Relaxed structures: InGa3P3Sb

Biaxial strain was applied to InGa3P3Sb in the (0001) plane. Positive strain is tensile. Indices refer to the conventional cell of the ordered crystal (R3m). The atoms and the rest of the lattice relaxed, so that the only stress is the imposed one.

InGa3P3Sb (R3m), relaxed in GAM (VASP):
{"group": "R3m", "cell": {"a": 4.115, "c": 40.481}, "sites": [["Ga", "3a", 0, 0, 0.0062], ["Ga", "3a", 0, 0, 0.2463], ["Ga", "3a", 0, 0, 0.7503], ["In", "3a", 0, 0, 0.498], ["P", "3a", 0, 0, 0.0652], ["P", "3a", 0, 0, 0.5616], ["P", "3a", 0, 0, 0.8092], ["Sb", "3a", 0, 0, 0.3133]]}

InGa3P3Sb (R3m), -0.5% biaxial strain in the (0001) plane, relaxed in r2SCAN (our DFT code):
{"group": "R3m", "cell": {"a": 4.035, "c": 39.992}, "sites": [["Ga", "3a", 0, 0, 0.2506], ["Ga", "3a", 0, 0, 0.7527], ["Ga", "3a", 0, 0, 0.9941], ["In", "3a", 0, 0, 0.5016], ["P", "3a", 0, 0, 0.1916], ["P", "3a", 0, 0, 0.4376], ["P", "3a", 0, 0, 0.9353], ["Sb", "3a", 0, 0, 0.6866]]}

InGa3P3Sb (R3m), -0.5% biaxial strain in the (0001) plane, relaxed in PBEsol (our DFT code):
{"group": "R3m", "cell": {"a": 4.021, "c": 39.881}, "sites": [["Ga", "3a", 0, 0, 0.0061], ["Ga", "3a", 0, 0, 0.247], ["Ga", "3a", 0, 0, 0.7495], ["In", "3a", 0, 0, 0.4985], ["P", "3a", 0, 0, 0.0649], ["P", "3a", 0, 0, 0.5624], ["P", "3a", 0, 0, 0.8085], ["Sb", "3a", 0, 0, 0.3131]]}

InGa3P3Sb (R3m), -0.5% biaxial strain in the (0001) plane, relaxed in r2SCAN+SOC (our DFT code):
{"group": "R3m", "cell": {"a": 4.035, "c": 39.999}, "sites": [["Ga", "3a", 0, 0, 0.2505], ["Ga", "3a", 0, 0, 0.7528], ["Ga", "3a", 0, 0, 0.994], ["In", "3a", 0, 0, 0.5016], ["P", "3a", 0, 0, 0.1916], ["P", "3a", 0, 0, 0.4376], ["P", "3a", 0, 0, 0.9353], ["Sb", "3a", 0, 0, 0.6867]]}

InGa3P3Sb (R3m), -0.5% biaxial strain in the (0001) plane, relaxed in HSE06 (our DFT code):
{"group": "R3m", "cell": {"a": 4.039, "c": 40.034}, "sites": [["Ga", "3a", 0, 0, 0.2505], ["Ga", "3a", 0, 0, 0.7528], ["Ga", "3a", 0, 0, 0.9941], ["In", "3a", 0, 0, 0.5016], ["P", "3a", 0, 0, 0.1914], ["P", "3a", 0, 0, 0.4377], ["P", "3a", 0, 0, 0.9352], ["Sb", "3a", 0, 0, 0.6867]]}

InGa3P3Sb (R3m), -0.5% biaxial strain in the (0001) plane, relaxed in LDA (CP2K):
{"group": "R3m", "cell": {"a": 3.994, "c": 39.591}, "sites": [["Ga", "3a", 0, 0, 0.2506], ["Ga", "3a", 0, 0, 0.7529], ["Ga", "3a", 0, 0, 0.9941], ["In", "3a", 0, 0, 0.5014], ["P", "3a", 0, 0, 0.1915], ["P", "3a", 0, 0, 0.4375], ["P", "3a", 0, 0, 0.9352], ["Sb", "3a", 0, 0, 0.6868]]}

InGa3P3Sb (R3m), +0.5% biaxial strain in the (0001) plane, relaxed in r2SCAN (our DFT code):
{"group": "R3m", "cell": {"a": 4.076, "c": 39.81}, "sites": [["Ga", "3a", 0, 0, 0.2506], ["Ga", "3a", 0, 0, 0.7528], ["Ga", "3a", 0, 0, 0.9943], ["In", "3a", 0, 0, 0.5018], ["P", "3a", 0, 0, 0.1914], ["P", "3a", 0, 0, 0.4375], ["P", "3a", 0, 0, 0.9352], ["Sb", "3a", 0, 0, 0.6864]]}

InGa3P3Sb (R3m), +0.5% biaxial strain in the (0001) plane, relaxed in PBEsol (our DFT code):
{"group": "R3m", "cell": {"a": 4.062, "c": 39.683}, "sites": [["Ga", "3a", 0, 0, 0.2506], ["Ga", "3a", 0, 0, 0.7532], ["Ga", "3a", 0, 0, 0.9941], ["In", "3a", 0, 0, 0.5018], ["P", "3a", 0, 0, 0.1912], ["P", "3a", 0, 0, 0.4375], ["P", "3a", 0, 0, 0.935], ["Sb", "3a", 0, 0, 0.6867]]}

InGa3P3Sb (R3m), +0.5% biaxial strain in the (0001) plane, relaxed in r2SCAN+SOC (our DFT code):
{"group": "R3m", "cell": {"a": 4.076, "c": 39.813}, "sites": [["Ga", "3a", 0, 0, 0.2506], ["Ga", "3a", 0, 0, 0.7529], ["Ga", "3a", 0, 0, 0.9942], ["In", "3a", 0, 0, 0.5018], ["P", "3a", 0, 0, 0.1913], ["P", "3a", 0, 0, 0.4375], ["P", "3a", 0, 0, 0.9351], ["Sb", "3a", 0, 0, 0.6865]]}

InGa3P3Sb (R3m), +0.5% biaxial strain in the (0001) plane, relaxed in HSE06 (our DFT code):
{"group": "R3m", "cell": {"a": 4.08, "c": 39.846}, "sites": [["Ga", "3a", 0, 0, 0.2506], ["Ga", "3a", 0, 0, 0.7529], ["Ga", "3a", 0, 0, 0.9944], ["In", "3a", 0, 0, 0.5018], ["P", "3a", 0, 0, 0.1912], ["P", "3a", 0, 0, 0.4376], ["P", "3a", 0, 0, 0.9351], ["Sb", "3a", 0, 0, 0.6865]]}

InGa3P3Sb (R3m), +0.5% biaxial strain in the (0001) plane, relaxed in LDA (CP2K):
{"group": "R3m", "cell": {"a": 4.034, "c": 39.395}, "sites": [["Ga", "3a", 0, 0, 0.0057], ["Ga", "3a", 0, 0, 0.247], ["Ga", "3a", 0, 0, 0.7493], ["In", "3a", 0, 0, 0.4983], ["P", "3a", 0, 0, 0.0649], ["P", "3a", 0, 0, 0.5626], ["P", "3a", 0, 0, 0.8087], ["Sb", "3a", 0, 0, 0.3134]]}

InGa3P3Sb (R3m), +1% biaxial strain in the (0001) plane, relaxed in r2SCAN (our DFT code):
{"group": "R3m", "cell": {"a": 4.096, "c": 39.721}, "sites": [["Ga", "3a", 0, 0, 0.2506], ["Ga", "3a", 0, 0, 0.7529], ["Ga", "3a", 0, 0, 0.9944], ["In", "3a", 0, 0, 0.502], ["P", "3a", 0, 0, 0.1912], ["P", "3a", 0, 0, 0.4374], ["P", "3a", 0, 0, 0.9351], ["Sb", "3a", 0, 0, 0.6863]]}

InGa3P3Sb (R3m), +1% biaxial strain in the (0001) plane, relaxed in PBEsol (our DFT code):
{"group": "R3m", "cell": {"a": 4.082, "c": 39.587}, "sites": [["Ga", "3a", 0, 0, 0.0058], ["Ga", "3a", 0, 0, 0.2467], ["Ga", "3a", 0, 0, 0.7494], ["In", "3a", 0, 0, 0.4981], ["P", "3a", 0, 0, 0.0651], ["P", "3a", 0, 0, 0.5626], ["P", "3a", 0, 0, 0.8089], ["Sb", "3a", 0, 0, 0.3134]]}

InGa3P3Sb (R3m), +1% biaxial strain in the (0001) plane, relaxed in GAM (VASP):
{"group": "R3m", "cell": {"a": 4.157, "c": 40.325}, "sites": [["Ga", "3a", 0, 0, 0.2498], ["Ga", "3a", 0, 0, 0.7538], ["Ga", "3a", 0, 0, 0.994], ["In", "3a", 0, 0, 0.5022], ["P", "3a", 0, 0, 0.1906], ["P", "3a", 0, 0, 0.4383], ["P", "3a", 0, 0, 0.9348], ["Sb", "3a", 0, 0, 0.6865]]}

InGa3P3Sb (R3m), +1% biaxial strain in the (0001) plane, relaxed in r2SCAN+SOC (our DFT code):
{"group": "R3m", "cell": {"a": 4.096, "c": 39.723}, "sites": [["Ga", "3a", 0, 0, 0.0057], ["Ga", "3a", 0, 0, 0.247], ["Ga", "3a", 0, 0, 0.7494], ["In", "3a", 0, 0, 0.498], ["P", "3a", 0, 0, 0.0649], ["P", "3a", 0, 0, 0.5625], ["P", "3a", 0, 0, 0.8088], ["Sb", "3a", 0, 0, 0.3136]]}

InGa3P3Sb (R3m), +1% biaxial strain in the (0001) plane, relaxed in HSE06 (our DFT code):
{"group": "R3m", "cell": {"a": 4.1, "c": 39.755}, "sites": [["Ga", "3a", 0, 0, 0.0055], ["Ga", "3a", 0, 0, 0.2471], ["Ga", "3a", 0, 0, 0.7494], ["In", "3a", 0, 0, 0.498], ["P", "3a", 0, 0, 0.0649], ["P", "3a", 0, 0, 0.5624], ["P", "3a", 0, 0, 0.8089], ["Sb", "3a", 0, 0, 0.3136]]}

InGa3P3Sb (R3m), +1% biaxial strain in the (0001) plane, relaxed in LDA (CP2K):
{"group": "R3m", "cell": {"a": 4.054, "c": 39.299}, "sites": [["Ga", "3a", 0, 0, 0.0056], ["Ga", "3a", 0, 0, 0.2469], ["Ga", "3a", 0, 0, 0.7493], ["In", "3a", 0, 0, 0.4982], ["P", "3a", 0, 0, 0.065], ["P", "3a", 0, 0, 0.5627], ["P", "3a", 0, 0, 0.8089], ["Sb", "3a", 0, 0, 0.3135]]}

InGa3P3Sb (R3m), +1% biaxial strain in the (0001) plane, other dimensions held, relaxed in r2SCAN (our DFT code):
{"group": "R3m", "cell": {"a": 4.096, "c": 39.903}, "sites": [["Ga", "3a", 0, 0, 0.2506], ["Ga", "3a", 0, 0, 0.7528], ["Ga", "3a", 0, 0, 0.9943], ["In", "3a", 0, 0, 0.5019], ["P", "3a", 0, 0, 0.1913], ["P", "3a", 0, 0, 0.4375], ["P", "3a", 0, 0, 0.9352], ["Sb", "3a", 0, 0, 0.6863]]}

InGa3P3Sb (R3m), +1% biaxial strain in the (0001) plane, other dimensions held, relaxed in PBEsol (our DFT code):
{"group": "R3m", "cell": {"a": 4.082, "c": 39.781}, "sites": [["Ga", "3a", 0, 0, 0.0059], ["Ga", "3a", 0, 0, 0.2468], ["Ga", "3a", 0, 0, 0.7495], ["In", "3a", 0, 0, 0.4982], ["P", "3a", 0, 0, 0.065], ["P", "3a", 0, 0, 0.5625], ["P", "3a", 0, 0, 0.8088], ["Sb", "3a", 0, 0, 0.3134]]}

InGa3P3Sb (R3m), +1% biaxial strain in the (0001) plane, other dimensions held, relaxed in r2SCAN+SOC (our DFT code):
{"group": "R3m", "cell": {"a": 4.096, "c": 39.905}, "sites": [["Ga", "3a", 0, 0, 0.0057], ["Ga", "3a", 0, 0, 0.2471], ["Ga", "3a", 0, 0, 0.7494], ["In", "3a", 0, 0, 0.4981], ["P", "3a", 0, 0, 0.0648], ["P", "3a", 0, 0, 0.5625], ["P", "3a", 0, 0, 0.8087], ["Sb", "3a", 0, 0, 0.3136]]}

InGa3P3Sb (R3m), +1% biaxial strain in the (0001) plane, other dimensions held, relaxed in HSE06 (our DFT code):
{"group": "R3m", "cell": {"a": 4.1, "c": 39.938}, "sites": [["Ga", "3a", 0, 0, 0.0055], ["Ga", "3a", 0, 0, 0.2472], ["Ga", "3a", 0, 0, 0.7495], ["In", "3a", 0, 0, 0.4981], ["P", "3a", 0, 0, 0.0648], ["P", "3a", 0, 0, 0.5624], ["P", "3a", 0, 0, 0.8089], ["Sb", "3a", 0, 0, 0.3136]]}

InGa3P3Sb (R3m), +1% biaxial strain in the (0001) plane, other dimensions held, relaxed in LDA (CP2K):
{"group": "R3m", "cell": {"a": 4.054, "c": 39.488}, "sites": [["Ga", "3a", 0, 0, 0.0057], ["Ga", "3a", 0, 0, 0.2469], ["Ga", "3a", 0, 0, 0.7494], ["In", "3a", 0, 0, 0.4982], ["P", "3a", 0, 0, 0.0649], ["P", "3a", 0, 0, 0.5626], ["P", "3a", 0, 0, 0.8088], ["Sb", "3a", 0, 0, 0.3135]]}
